Relaxed structures: CoN

Films of CoN with (110) faces were cut to different thicknesses. Each has the bulk's composition, and bare surfaces. The in-plane lattice was held at the bulk's, and all atoms relaxed.

CoN (F-43m), relaxed in PBE (GPAW):
{"group": "F-43m", "cell": {"a": 4.262}, "sites": [["Co", "4a", 0, 0, 0], ["N", "4d", 0.25, 0.25, 0.75]]}

The (110) surface of CoN (F-43m), 4.5 Å film, relaxed in PBE (GPAW):
6
Lattice="3.0136 0 0 0 4.2619 0 0 0 16.0037" pbc="T T F"
N 0 1.134 6.471
Co 1.507 1.968 6.723
Co 0 0.107 8.002
N 1.507 3.278 8.002
Co 1.507 1.968 9.28
N 0 1.134 9.532

The (110) surface of CoN (F-43m), 6.0 Å film, relaxed in PBE (GPAW):
8
Lattice="3.0136 0 0 0 4.2619 0 0 0 17.5055" pbc="T T F"
N 0 1.126 6.438
Co 1.507 1.993 6.72
Co 0 0.045 7.901
N 1.507 3.229 8.034
N 0 1.098 9.472
Co 1.507 2.176 9.604
Co 0 4.124 10.786
N 1.507 3.257 11.067

The (110) surface of CoN (F-43m), 7.5 Å film, relaxed in PBE (GPAW):
10
Lattice="3.0136 0 0 0 4.2619 0 0 0 19.0074" pbc="T T F"
N 0 1.178 6.407
Co 1.507 2.001 6.742
Co 0 0.074 7.874
N 1.507 3.232 8.083
N 0 0.983 9.504
Co 1.507 2.029 9.504
N 1.507 3.232 10.924
Co 0 0.074 11.134
Co 1.507 2.001 12.265
N 0 1.178 12.601

The (110) surface of CoN (F-43m), 9.0 Å film, relaxed in PBE (GPAW):
12
Lattice="3.0136 0 0 0 4.2619 0 0 0 20.5093" pbc="T T F"
N 0 1.179 6.444
Co 1.507 2.014 6.724
Co 0 0.101 7.918
N 1.507 3.274 8.029
Co 1.507 2.046 9.44
N 0 0.975 9.566
N 1.507 3.106 10.943
Co 0 4.177 11.07
N 0 1.143 12.481
Co 1.507 2.232 12.591
Co 0 4.145 13.785
N 1.507 3.31 14.065
